Computed properties of Ta8Ni3Pt (I4122)

This crystal was derived from Ta2Ni (I4/mcm) by replacing 25% of the Ni by Pt in an ordered pattern, then rearranging the Pt and Ni atoms into a pattern of space group I4122.

Method
r2SCAN: meta-GGA DFT (our DFT code), gave the structure
HSE06: hybrid DFT (our DFT code), at the r2SCAN geometry
PBEsol: plane-wave DFT (our DFT code), relaxed for itself
PET-OMat-S: machine-learned potential, relaxed for itself

Computing times, on virtual CPUs of a shared AMD EPYC server
Method | k-points | One run
r2SCAN (our DFT code) | 5×5×5 | 2.9 min on 2 CPUs
r2SCAN (VASP) | 5×5×5 | not given
PBEsol (our DFT code) | 5×5×5 | 3.6 min on 1 CPU
r2SCAN (our DFT code, second run) | 5×5×5 | 98 s on 2 CPUs
HSE06 (our DFT code) | 5×5×5 | 2.3 min on 16 CPUs
PET-OMat-S | n/a | under 1 s on 1 CPU
One run is the wall time to compute the 24-atom cell from scratch, at fixed geometry with those k-points, plus any analysis of its bands, orbitals and charges, which differs between methods.

The properties listed below are for a state with no moment on Ni. HSE06 tends to make a metal's bands too wide and its moments too large, so a GGA is often nearer to measurement. The density of states is a broadened average over interpolated bands, and can be 20% or more from the value at the Fermi level itself. The k-mesh alone can make changes of about 3% in the density of states, so its trend here is hardly resolved.

Properties
Method | Formation energy (eV/atom) | Volume per atom (Å³) | Bulk modulus (GPa) | Density of states within 0.4 eV of E_F (states/eV per atom)
r2SCAN | −0.307 | 16.00 | n/a | 0.79
HSE06 | n/a | n/a | n/a | 0.64
PBEsol | −0.299 | 15.76 | n/a | 0.86
PET-OMat-S | −0.286 | 16.18 | 212 | n/a

It has no band gap in r2SCAN. It has none in HSE06 either.

Stability
At 0 K, PET-OMat-S finds no imaginary vibration at the zone centre. In r2SCAN another ordering, of space group Ibam, lies 5 meV/atom lower.

Structure
Tetragonal, I4122 (No. 98), with a = 8.848 Å, c = 9.812 Å
Pt 4a (0, 0, 0)
Ni 4b (0, 0, 1/2), 8c (0, 0, 0.254)
Ta 8f (0.590, 1/4, 0.125), 8f (0.095, 3/4, 0.125), 16g (0.257, 0.092, 0.127)